Relaxed structures: HgZnSSe

One point defect at a time was put into HgZnSSe: S-on-Se antisite (site 3 of 3); Hg vacancy (site 2 of 3). The perfect cell has 48 atoms. Its lattice was held, and the atoms relaxed.

A neutral S-on-Se antisite (site 3 of 3) in HgZnSSe (Cm), 48-atom cell, relaxed in r2SCAN:
48
Lattice="4.0608 7.0335 0 -4.0607 7.0334 0 4.0608 -2.3445 20.3869" pbc="T T T"
Zn 2.03 3.517 0.162
Zn -0.001 7.033 0.167
Zn 4.062 7.033 0.167
Zn 2.03 10.551 0.167
S -0.002 4.69 0.844
S -2.03 8.204 0.844
S 2.03 8.206 0.842
S 0.002 11.723 0.844
Zn -0.01 4.694 3.174
Zn -2.031 8.195 3.174
Zn 2.03 8.206 3.172
Zn 0.009 11.728 3.174
Se 0.002 2.346 3.972
Se -2.031 5.861 4.017
Se 2.03 5.859 3.972
Se -0.002 9.379 3.972
Hg 0.016 2.353 6.611
Hg 2.031 5.843 6.611
Hg -0.015 9.387 6.611
Hg -2.03 5.861 6.688
S 2.031 8.205 7.59
S 2.031 1.188 7.666
S 0.015 4.68 7.666
S 4.047 4.68 7.666
Hg 2.028 8.207 10.081
Hg 2.028 1.231 10.19
Hg 0.049 4.661 10.19
Hg 4.008 4.661 10.19
S 2.029 3.517 11.321
Se 0.008 7.04 11.303
Se 4.049 7.04 11.303
Se 2.029 10.54 11.303
Zn 2.031 3.517 13.652
Zn 0.006 7.037 13.743
Zn 4.055 7.037 13.743
Zn 2.031 10.543 13.743
S 4.053 2.349 14.378
S 2.031 5.851 14.378
S 6.092 5.861 14.388
S 4.07 9.383 14.378
Hg 4.056 2.347 16.904
Hg 2.031 5.854 16.904
Hg 6.092 5.861 16.912
Hg 4.067 9.381 16.904
Se 2.032 1.172 18.11
Se 0.001 4.688 18.11
Se 4.062 4.688 18.11
Se 2.031 8.205 18.1

A neutral S-on-Se antisite (site 3 of 3) in HgZnSSe (Cm), 48-atom cell, relaxed in PBEsol:
48
Lattice="4.0355 6.9898 0 -4.0357 6.9899 0.0003 4.0349 -2.3295 20.2046" pbc="T T T"
Zn 2.018 3.495 0.171
Zn -0.001 6.989 0.177
Zn 4.036 6.989 0.177
Zn 2.018 10.486 0.177
S -0.002 4.661 0.83
S -2.018 8.153 0.83
S 2.018 8.155 0.827
S 0.001 11.651 0.83
Zn 2.017 8.155 3.15
Zn -0.01 4.665 3.153
Zn -2.019 8.145 3.153
Zn 0.008 11.655 3.153
Se 0.001 2.331 3.943
Se 2.017 5.823 3.943
Se -0.002 9.321 3.943
Se -2.019 5.825 3.987
Hg 0.012 2.336 6.567
Hg -2.017 5.825 6.64
Hg 2.018 5.811 6.567
Hg -0.011 9.326 6.567
S 2.018 8.155 7.529
S 2.018 1.181 7.593
S 0.015 4.651 7.593
S 4.022 4.652 7.593
Hg 2.015 8.156 10.002
Hg 2.015 1.23 10.09
Hg 0.053 4.629 10.091
Hg 3.978 4.629 10.09
S 2.016 3.496 11.208
Se 0.002 6.993 11.194
Se 4.029 6.993 11.194
Se 2.016 10.481 11.194
Zn 2.017 3.495 13.531
Zn 0.005 6.993 13.624
Zn 4.031 6.993 13.624
Zn 2.017 10.479 13.624
S 4.026 2.335 14.244
S 2.018 5.814 14.244
S 4.044 9.325 14.244
S 6.053 5.825 14.258
Hg 4.031 2.333 16.746
Hg 2.018 5.818 16.746
Hg 4.042 9.323 16.746
Hg 6.054 5.824 16.758
Se 2.019 1.166 17.939
Se 0.002 4.659 17.939
Se 4.036 4.659 17.939
Se 2.019 8.154 17.928

A neutral Hg vacancy (site 2 of 3) in HgZnSSe (Cm), 48-atom cell, relaxed in r2SCAN:
47
Lattice="4.0608 7.0335 0 -4.0607 7.0334 0 4.0608 -2.3445 20.3869" pbc="T T T"
Zn 2.03 3.517 0.201
Zn 0.002 7.035 0.187
Zn 4.058 7.035 0.186
Zn 2.03 10.548 0.187
S -0.003 4.691 0.858
S -2.031 8.203 0.858
S 2.03 8.206 0.852
S 0.002 11.724 0.858
Zn -0.007 4.693 3.224
Zn -2.031 8.199 3.224
Zn 2.03 8.206 3.213
Zn 0.006 11.727 3.224
Se -0.001 2.345 4.024
Se -2.031 5.862 4.042
Se 2.03 5.861 4.024
Se -0.001 9.378 4.024
Hg -0.127 2.271 6.711
Hg 2.031 6.008 6.711
Hg 0.128 9.304 6.711
Hg -2.029 5.86 6.755
S 2.031 1.203 7.678
S 0.028 4.673 7.679
S 4.035 4.673 7.678
S 2.031 8.205 7.878
Hg 2.03 1.03 10.238
Hg -0.124 4.76 10.24
Hg 4.184 4.76 10.238
Se 0.271 7.19 11.161
Se 3.79 7.19 11.161
Se 2.03 10.237 11.161
Se 2.03 3.517 11.259
Zn 0.008 7.037 13.581
Zn 4.053 7.038 13.581
Zn 2.031 10.541 13.581
Zn 2.031 3.517 13.702
S 6.092 5.861 14.265
S 4.062 2.344 14.354
S 2.031 5.862 14.355
S 4.06 9.377 14.355
Hg 6.091 5.861 16.787
Hg 4.062 2.344 16.872
Hg 2.031 5.861 16.873
Hg 4.061 9.377 16.873
Se 2.031 1.153 18.085
Se -0.017 4.699 18.085
Se 4.078 4.698 18.085
Se 2.031 8.205 18.107

A neutral Hg vacancy (site 2 of 3) in HgZnSSe (Cm), 48-atom cell, relaxed in PBEsol:
47
Lattice="4.0355 6.9898 0 -4.0357 6.9899 0.0003 4.0349 -2.3295 20.2046" pbc="T T T"
Zn 2.017 3.495 0.199
Zn 0.002 6.992 0.186
Zn 4.031 6.992 0.185
Zn 2.017 10.482 0.186
S -0.003 4.662 0.847
S -2.019 8.152 0.847
S 2.017 8.155 0.844
S 0.002 11.652 0.847
Zn -0.004 4.662 3.201
Zn -2.019 8.152 3.201
Zn 2.017 8.155 3.194
Zn 0.002 11.652 3.201
Se -0.001 2.33 4.007
Se -2.019 5.825 4.013
Se 2.017 5.826 4.007
Se -0.001 9.32 4.007
Hg -0.119 2.261 6.679
Hg -2.017 5.824 6.696
Hg 2.018 5.962 6.679
Hg 0.12 9.251 6.679
S 2.018 1.19 7.616
S 0.023 4.647 7.617
S 4.014 4.647 7.616
S 2.018 8.154 7.827
Hg 2.017 1.016 10.164
Hg -0.131 4.735 10.166
Hg 4.164 4.735 10.164
Se 0.303 7.166 11.036
Se 3.732 7.165 11.036
Se 2.017 10.134 11.036
Se 2.017 3.495 11.146
Zn 0.011 6.996 13.447
Zn 4.023 6.997 13.448
Zn 2.018 10.472 13.447
Zn 2.017 3.495 13.58
S 6.053 5.825 14.116
S 4.037 2.329 14.219
S 2.017 5.826 14.22
S 4.034 9.319 14.22
Hg 6.053 5.825 16.616
Hg 4.035 2.33 16.716
Hg 2.018 5.824 16.718
Hg 4.037 9.32 16.718
Se 2.019 1.141 17.91
Se -0.022 4.672 17.91
Se 4.057 4.671 17.91
Se 2.018 8.155 17.933
